Crystal record: ScBi2SbS6 (R3m)

ScBi2SbS6 was derived from ScBi2SbTe6 (R3m; itself made from Bi2Te3 by substitution) by replacing Te by S.

How was it computed?
We optimised the atoms and lattice with plane-wave PBE+D3(BJ) in VASP, keeping the symmetry. We then ran r2SCAN+rVV10 (VASP) on the result. For comparison we relaxed it with the machine-learned potential PET-OMAD-S+D3(BJ).

Computing times, on virtual CPUs of a shared server
Method | k-points | One run
PBE+D3(BJ) (VASP) | 7×7×7 | 3.1 min on 2 CPUs
r2SCAN+rVV10 (VASP) | 7×7×7 | 22 min on 4 CPUs
PET-OMAD-S+D3(BJ) | n/a | under 1 s on 1 CPU
One run is the wall time to compute the 10-atom cell from scratch, at fixed geometry with those k-points, plus any analysis of its bands, orbitals and charges, which differs between methods.

Spin-orbit coupling is left out of the properties listed below, though the crystal holds Bi. The formation energy's elemental references include the S8 molecule.

Where are the atoms?
The crystal is trigonal (R3m). Its primitive cell in extended XYZ format, in Å:
10
Lattice="1.9445 -3.368 0 -1.9445 -3.368 0 0 2.2454 -18.1807" pbc="T T T"
Sc 0 -4.491 -7.227
Sb 0 -4.491 -1.912
S 0 -2.245 -14.872
S 0 0 -0.102
S 0 -4.491 -12.273
S 0 0 -6.097
S 0 -2.245 -8.819
S 0 -2.245 -3.329
Bi 0 0 -10.783
Bi 0 0 -16.4

What does the calculation predict?
Band gap (eV): PBE+D3(BJ) gives 0.76, r2SCAN+rVV10 gives 0.95
Formation energy (eV/atom): PBE+D3(BJ) gives −0.799, PET-OMAD-S+D3(BJ) gives −0.838
Volume per atom (Å³): PBE+D3(BJ) gives 23.81, PET-OMAD-S+D3(BJ) gives 22.48
Bulk modulus (GPa): PET-OMAD-S+D3(BJ) gives 46

In PBE+D3(BJ) the gap is direct; the valence edge is mainly S p; the conduction edge is mainly Sb p, Bi p and S s.

What is known of its stability?
At 0 K, PET-OMAD-S+D3(BJ) finds no imaginary vibration in a supercell of 40 atoms.